NaMn4SbO7 (Cmc21)

The starting structure is that of KZn4SbO7 (P63mc), with Zn replaced by Mn, and K replaced by Na.

Method
VASP relaxed the atoms and the lattice in PBE+U, with PBE PAW potentials (O, Na_pv, Mn_pv, Sb), a 520 eV cutoff, Gaussian smearing of 0.05 eV, U = 3.9 eV on Mn d and 4×4×2 k-points along the computed cell's own vectors. r2SCAN was run once at that geometry, with no U, from the same starting spins. The spins are collinear and spin–orbit coupling is left out, so no moment has an orbital part. An atom's moment is the part within a sphere round it, so the atoms' moments needn't add up to the cell's. In a test, such moments on V to Ni lay typically 0.2 to 0.4 μB from measured ordered moments. In a test, a search of spin orders like the one below ended with antiparallel spins for three in four known antiferromagnets, and with parallel ones for seven in eight ferromagnets.

Computing times, on virtual CPUs of a shared server
Method | k-points | Work | Runs | Total CPU time
PBE+U (VASP) | 4×4×2 | 1 cell of 26 atoms, relaxed | 16 | 7.1 h
r2SCAN (VASP) | 4×4×2 | 1 cell of 26 atoms, fixed geometry | 1 | 56 min
A total includes any relaxation, mostly from another method's geometry, and further runs for band edges, spin states, other properties or references, whose cells and meshes can differ.

The PBE+U formation energy is against the pure elements, each relaxed by the same method but with no U on Mn. It includes the fitted corrections of Wang et al. (2021) that the Materials Project uses: −0.687 eV for each O and −1.668 eV for each Mn. In a test on known compounds, such values lay typically 0.05 eV per atom from measured enthalpies, and over 0.18 in one case of ten. It doesn't show whether the crystal is stable against other compounds.

Structure
The crystal is orthorhombic, Cmc21 (No. 36), with a = 6.556 Å, b = 10.927 Å, c = 10.109 Å. These and the sites are of the conventional cell, and the computed one has 26 atoms.

Element | Site | Position | Spin moment in PBE+U (μB) | Spin moment in r2SCAN (μB)
O | 4a | 0, 0.0060, 0.9512 | 0.01 | 0.01
O | 8b | 0.2804, 0.0710, 0.1932 | 0.00 | 0.00
O | 4a | 0, 0.1951, 0.6960 | 0.04 | 0.08
O | 8b | 0.2886, 0.2209, 0.4346 | 0.00 | 0.00
O | 4a | 0, 0.4954, 0.4190 | −0.05 | −0.09
Na | 4a | 0, 0.3841, 0.1303 | 0.00 | 0.00
Mn | 4a | 0, 0.0077, 0.7462 | 4.55 | 4.44
Mn | 4a | 0, 0.1751, 0.4902 | 4.46 | 4.29
Mn | 8b | 0.2444, 0.3975, 0.4919 | −4.50 | −4.36
Sb | 4a | 0, 0.6505, 0.3074 | 0.00 | 0.00

Results
Net spin moment of the 26-atom cell: PBE+U gives 0.00 μB, r2SCAN gives 0.00 μB
Formation energy: PBE+U gives −1.946 eV/atom
Volume: PBE+U gives 13.93 Å³ per atom

In PBE+U the state given has antiparallel spins that cancel, and a gap at the computed k-points. Its spins started with sizes of 5 μB on Mn. The crystal was first relaxed from a start with parallel spins, and two other patterns of signs were then tried at that geometry. The lower lay 114 meV per atom of Mn below the first state, so it was relaxed in its turn and is the one given. The first had parallel spins, with a net moment of 40.00 μB for this cell. An order that wasn't tried may lie lower. The relaxation kept the symmetry of the atoms and their starting spins. Any distortions of under 0.02 Å were then averaged out. The crystal started in the space group P63mc and ended in Cmc21. That change may belong to this one state at 0 K, and need not be seen in a sample.